Crystal record: ZrTeClI (R3m)

ZrTeClI was built from ZrTeHI (R3m) by replacing H by Cl.

We optimised the atoms and lattice with plane-wave r2SCAN+D3(BJ) in our DFT code, keeping the symmetry. For comparison we relaxed it with the hybrid HSE06+D3(BJ) (our DFT code) and rVV10 (our DFT code).

Computing times, on virtual CPUs of a shared AMD EPYC server
Method | k-points | One run
r2SCAN+D3(BJ) (our DFT code) | 7×7×7 | 36 s on 1 CPU
r2SCAN+D3(BJ) (GPAW) | 7×7×7 | not given
rVV10 (our DFT code) | 7×7×7 | 26 s on 1 CPU
r2SCAN+rVV10+SOC (our DFT code) | 7×7×7 | 74 s on 1 CPU
HLE17 (VASP) | 7×7×7 | not given
HISS (our DFT code) | 4×4×4 | 55 s on 1 CPU
HSE06+D3(BJ) (our DFT code) | 4×4×4 | 45 s on 1 CPU
RPA@r2SCAN (VASP) | n/a | not given
One run is the wall time to compute the 4-atom cell from scratch, at fixed geometry with those k-points, plus any analysis of its bands, orbitals and charges, which differs between methods. Semilocal runs correct the energies, forces and stresses of HISS (our DFT code) and HSE06+D3(BJ) (our DFT code) for a coarse k-mesh, and a single run's time leaves them out. The RPA's time for a cell covers about twenty starts of its program, on the primitive cell and several k-meshes, which count as one run.

A machine-learned potential finds that this structure, once disturbed, distorts and gains at least 257 meV per atom. Spin-orbit coupling is left out of the properties listed below, though the crystal holds I and Te. The formation energy's elemental references include the I2 molecule. HSE06+D3(BJ) (our DFT code): In tests on layered crystals, this functional made a layer's own lattice about 1% too small, and put the layers about 3% too close. The HSE06+D3(BJ) k-mesh is coarse, which can put its gap about 0.05 eV off.

The crystal is trigonal (R3m). Its primitive cell in extended XYZ format, in Å:
4
Lattice="-4.4001 0 0 2.2 -3.8106 0 2.2 1.2702 7.2909" pbc="T T T"
Cl 2.2 -1.27 7.252
Zr 0 0 0.092
Te -2.2 -1.27 1.893
I 0 0 5.176

Property | Method and value
Band gap (eV) | r2SCAN+D3(BJ) gives 0.92, HSE06+D3(BJ) gives 1.03, rVV10 gives 0.50
Formation energy (eV/atom) | r2SCAN+D3(BJ) gives −1.089, HSE06+D3(BJ) gives −1.063, rVV10 gives −0.992
Volume per atom (Å³) | r2SCAN+D3(BJ) gives 30.56, HSE06+D3(BJ) gives 28.37, rVV10 gives 30.93
Harmonic-mean electron mass (m_e) | r2SCAN+D3(BJ) gives 1.154, HSE06+D3(BJ) gives 0.767, rVV10 gives 0.799

In r2SCAN+D3(BJ) the gap is indirect; the valence edge is mainly Te p and I p; the conduction edge is mainly Zr d. The hybrid HISS in our DFT code disagrees on the band gap, giving 1.52 eV.

At 0 K, r2SCAN+D3(BJ) finds it unstable against strain. The RPA's numerical error is about 5 meV per atom in a crystal with a clear gap and 15 in one without, or at times three times that, so it doesn't resolve smaller differences. In RPA@r2SCAN (VASP), at the r2SCAN+D3(BJ) geometry, this crystal's formation energy from the elements is −0.990 eV/atom.